Crystal record: Ba2Ga6SiGe (Aem2)

Ba2Ga6SiGe was modelled from BaGa3Si (I4mm) by making a 2 + 2 superlattice of Si and Ge (110) planes (on the ordered crystal's own axes).

We optimised the atoms and lattice with plane-wave r2SCAN in VASP, keeping the symmetry. For comparison we relaxed it with PBEsol (GPAW) and the machine-learned potential PET-MAD-S 1.6.

Computing times, on virtual CPUs of a shared AMD EPYC server
Method | k-points | One run
r2SCAN (VASP) | 5×5×2 | not given
r2SCAN (GPAW) | 5×5×2 | 8 min on 8 CPUs
PBEsol (GPAW) | 5×5×2 | 3 min on 2 CPUs
PET-MAD-S 1.6 | n/a | under 1 s on 1 CPU
One run is the wall time to compute the 20-atom cell from scratch, at fixed geometry with those k-points, plus any analysis of its bands, orbitals and charges, which differs between methods.

In a related crystal, the density of states within 0.4 eV of E_F still moved on a denser k-mesh. The density of states is a broadened average over interpolated bands, and can be 20% or more from the value at the Fermi level itself.

Property | r2SCAN | PBEsol | PET-MAD-S 1.6
Formation energy (eV/atom) | −0.440 | −0.424 | −0.452
Volume per atom (Å³) | 22.27 | 21.97 | 22.16
Bulk modulus (GPa) | n/a | n/a | 51
Density of states within 0.4 eV of E_F (states/eV per atom) | 0.25 | 0.32 | n/a

It has no band gap in r2SCAN, and the states at the Fermi level are mainly Ga p and Ga s.

At 0 K, PET-MAD-S 1.6 finds no imaginary vibration in a supercell of 80 atoms.

The crystal is orthorhombic (Aem2). Its primitive cell in extended XYZ format, in Å:
20
Lattice="6.0899 -0.011 0 -2.4964 5.5547 0 0 0 13.1785" pbc="T T T"
Ge 2.842 2.094 13.163
Ge -1.451 4.877 3.31
Si 2.866 2.079 6.606
Si -1.427 4.861 9.867
Ga 0.682 3.494 13.173
Ga 0.73 3.463 6.594
Ga 4.975 0.711 3.3
Ga 5.023 0.68 9.879
Ga 4.827 2.776 1.647
Ga 4.828 2.775 8.237
Ga 3.044 0.026 4.984
Ga 0.52 5.537 11.489
Ga 3.031 0.004 1.647
Ga 3.032 0.003 8.237
Ga 4.813 2.754 4.984
Ga -1.249 2.808 11.489
Ba 6.085 -0.008 13.166
Ba -2.474 5.54 6.601
Ba 1.791 2.775 3.307
Ba 1.819 2.758 9.872